Relaxed structures: Zr3TiMoC5

One point defect at a time was put into Zr3TiMoC5: C vacancy (site 2 of 5); C vacancy (site 5 of 5). The perfect cell has 30 atoms. Its lattice was held, and the atoms relaxed.

Zr3TiMoC5 (Cm), relaxed in r2SCAN:
{"group": "Cm", "cell": {"a": 5.586, "b": 3.225, "c": 13.303, "beta": 98.05}, "sites": [["C", "2a", 0.1014, 0.5, 0.8042], ["C", "2a", 0.1981, 0, 0.5942], ["C", "2a", 0.3036, 0.5, 0.4108], ["C", "2a", 0.4003, 0, 0.2009], ["C", "2a", 0.4968, 0.5, 0.9903], ["Mo", "2a", 0.0007, 0.5, 0.5026], ["Ti", "2a", 0.2993, 0, 0.8975], ["Zr", "2a", 0.1014, 0, 0.3047], ["Zr", "2a", 0.1982, 0.5, 0.0946], ["Zr", "2a", 0.4003, 0.5, 0.7002]]}

Zr3TiMoC5 (Cm), relaxed in r2SCAN+D3(BJ)-ATM:
{"group": "Cm", "cell": {"a": 5.573, "b": 3.218, "c": 13.276, "beta": 98.04}, "sites": [["C", "2a", 0.0033, 0, 0.0098], ["C", "2a", 0.0997, 0.5, 0.7992], ["C", "2a", 0.1964, 0, 0.5892], ["C", "2a", 0.3019, 0.5, 0.4058], ["C", "2a", 0.3986, 0, 0.1957], ["Mo", "2a", 0.4993, 0, 0.4974], ["Ti", "2a", 0.2007, 0.5, 0.1025], ["Zr", "2a", 0.0997, 0, 0.2997], ["Zr", "2a", 0.3019, 0, 0.9055], ["Zr", "2a", 0.3986, 0.5, 0.6953]]}

A neutral C vacancy (site 2 of 5) in Zr3TiMoC5 (Cm), 30-atom cell, relaxed in r2SCAN:
29
Lattice="0 5.5856 0 4.8373 2.7928 0 -1.6124 -0.9309 -13.1716" pbc="T T T"
Zr 0.058 0.034 -11.872
Zr 1.556 2.827 -11.869
Zr 3.226 5.52 -11.869
C 1.603 0.925 -10.544
C 0.012 3.717 -10.544
C 3.225 3.737 -10.544
Zr 3.224 1.861 -9.175
Zr 0.001 1.865 -9.125
Zr 1.616 4.654 -9.125
C -0.007 -0.004 -7.778
C 1.618 2.792 -7.743
C 3.227 5.591 -7.743
Mo 3.282 3.662 -6.551
Mo -0.024 3.804 -6.551
Mo 1.578 0.911 -6.55
C -0.002 1.851 -5.356
C 1.602 4.659 -5.356
C 3.237 1.869 -5.341
Zr 1.61 2.793 -4.014
Zr 3.224 5.584 -4.014
Zr 0 0 -3.9
C 1.611 0.93 -2.552
C 0 3.724 -2.552
C 3.225 3.724 -2.552
Ti 3.088 1.783 -1.403
Ti -0.002 2.018 -1.405
Ti 1.747 4.575 -1.405
C 1.613 2.792 -0.126
C 3.225 5.587 -0.126

A neutral C vacancy (site 2 of 5) in Zr3TiMoC5 (Cm), 30-atom cell, relaxed in PBEsol:
29
Lattice="0 5.5389 0 4.7968 2.7694 0 -1.5989 -0.9231 -13.0692" pbc="T T T"
Zr 0.053 0.031 -11.784
Zr 1.547 2.8 -11.782
Zr 3.198 5.479 -11.782
C 1.587 0.916 -10.463
C 0.013 3.685 -10.464
C 3.197 3.707 -10.464
Zr 0.001 1.848 -9.059
Zr 3.197 1.846 -9.101
Zr 1.601 4.616 -9.059
C -0.005 -0.003 -7.705
C 1.603 2.769 -7.68
C 3.199 5.542 -7.68
Mo 1.579 0.912 -6.498
Mo -0.018 3.744 -6.499
Mo 3.234 3.651 -6.499
C -0.001 1.842 -5.32
C 3.203 1.849 -5.306
C 1.594 4.617 -5.32
Zr 1.598 2.77 -3.969
Zr 3.198 5.538 -3.969
Zr 0 0 -3.885
C 1.597 0.922 -2.529
C 0 3.694 -2.529
C 3.199 3.692 -2.529
Ti 3.074 1.775 -1.39
Ti -0.001 1.989 -1.391
Ti 1.722 4.544 -1.391
C 1.6 2.769 -0.127
C 3.198 5.54 -0.127

A neutral C vacancy (site 2 of 5) in Zr3TiMoC5 (Cm), 30-atom cell, relaxed in r2SCAN+D3(BJ)-ATM:
29
Lattice="0 5.5732 0 4.8265 2.7866 0 -1.6088 -0.9289 -13.1452" pbc="T T T"
Zr 0.056 0.032 -11.851
Zr 1.554 2.819 -11.847
Zr 3.218 5.509 -11.847
C 1.599 0.923 -10.524
C 0.012 3.708 -10.524
C 3.218 3.729 -10.524
Zr 3.217 1.857 -9.156
Zr 0.001 1.86 -9.109
Zr 1.612 4.644 -9.109
C -0.006 -0.004 -7.762
C 1.614 2.786 -7.727
C 3.22 5.578 -7.727
Mo 1.572 0.908 -6.536
Mo 3.274 3.658 -6.538
Mo -0.022 3.793 -6.538
C -0.001 1.847 -5.344
C 3.229 1.864 -5.33
C 1.599 4.648 -5.344
Zr 1.607 2.787 -4.003
Zr 3.217 5.571 -4.003
Zr 0 0 -3.891
C 1.607 0.928 -2.545
C 0 3.716 -2.545
C 3.218 3.715 -2.545
Ti 3.085 1.781 -1.399
Ti -0.001 2.01 -1.4
Ti 1.74 4.567 -1.4
C 1.61 2.786 -0.127
C 3.218 5.574 -0.127

A neutral C vacancy (site 5 of 5) in Zr3TiMoC5 (Cm), 30-atom cell, relaxed in r2SCAN:
29
Lattice="0 5.5856 0 4.8373 2.7928 0 -1.6124 -0.9309 -13.1716" pbc="T T T"
Zr -0.001 -0.001 -11.946
Zr 1.616 2.789 -11.946
Zr 3.224 5.591 -11.946
C 1.61 0.929 -10.532
C 0.002 3.722 -10.529
C 3.225 3.726 -10.529
Zr -0.001 1.861 -9.252
Zr 1.612 4.654 -9.252
Zr 3.225 1.862 -9.103
C -0.007 -0.004 -7.756
C 1.619 2.79 -7.755
C 3.225 5.593 -7.755
Mo 1.371 0.791 -6.592
Mo 0.238 3.584 -6.592
Mo 3.223 4 -6.592
C 0 1.861 -5.31
C 1.612 4.655 -5.31
Zr 0.062 0.036 -3.866
Zr 1.553 2.829 -3.868
Zr 3.226 5.516 -3.868
C 1.607 0.928 -2.595
C 0.007 3.72 -2.596
C 3.225 3.731 -2.596
Ti 3.223 1.861 -1.353
Ti 0.001 1.865 -1.308
Ti 1.616 4.654 -1.308
C 0.003 0.002 -0.133
C 1.609 2.795 -0.142
C 3.226 5.582 -0.142

A neutral C vacancy (site 5 of 5) in Zr3TiMoC5 (Cm), 30-atom cell, relaxed in PBEsol:
29
Lattice="0 5.5389 0 4.7968 2.7694 0 -1.5989 -0.9231 -13.0692" pbc="T T T"
Zr 0 0 -11.851
Zr 1.602 2.767 -11.851
Zr 3.197 5.542 -11.851
C 1.599 0.923 -10.454
C -0.001 3.693 -10.451
C 3.198 3.692 -10.451
Zr -0.001 1.846 -9.166
Zr 1.598 4.615 -9.166
Zr 3.198 1.846 -9.047
C -0.015 -0.008 -7.694
C 1.612 2.762 -7.692
C 3.198 5.554 -7.692
Mo 1.378 0.796 -6.54
Mo 0.217 3.565 -6.54
Mo 3.196 3.944 -6.54
C 0 1.845 -5.266
C 1.598 4.616 -5.266
Zr 0.057 0.033 -3.842
Zr 1.544 2.803 -3.843
Zr 3.199 5.475 -3.843
C 1.593 0.919 -2.569
C 0.008 3.688 -2.57
C 3.198 3.702 -2.57
Ti 0.001 1.849 -1.301
Ti 3.197 1.846 -1.344
Ti 1.602 4.615 -1.301
C 0.003 0.002 -0.14
C 1.596 2.772 -0.145
C 3.199 5.535 -0.145

A neutral C vacancy (site 5 of 5) in Zr3TiMoC5 (Cm), 30-atom cell, relaxed in r2SCAN+D3(BJ)-ATM:
29
Lattice="0 5.5732 0 4.8265 2.7866 0 -1.6088 -0.9289 -13.1452" pbc="T T T"
Zr -0.001 -0.001 -11.922
Zr 1.613 2.783 -11.922
Zr 3.216 5.578 -11.922
C 1.606 0.927 -10.511
C 0.001 3.714 -10.509
C 3.218 3.717 -10.509
Zr -0.001 1.857 -9.231
Zr 1.608 4.644 -9.231
Zr 3.218 1.858 -9.086
C -0.007 -0.004 -7.74
C 1.615 2.783 -7.739
C 3.218 5.58 -7.739
Mo 1.373 0.792 -6.577
Mo 0.233 3.579 -6.577
Mo 3.216 3.986 -6.577
C 0 1.857 -5.298
C 1.608 4.645 -5.298
Zr 0.06 0.035 -3.86
Zr 1.551 2.821 -3.862
Zr 3.219 5.506 -3.862
C 1.603 0.926 -2.589
C 0.007 3.711 -2.59
C 3.217 3.724 -2.59
Ti 3.216 1.857 -1.35
Ti 0.001 1.861 -1.307
Ti 1.612 4.643 -1.307
C 0.003 0.001 -0.135
C 1.606 2.789 -0.143
C 3.218 5.57 -0.143
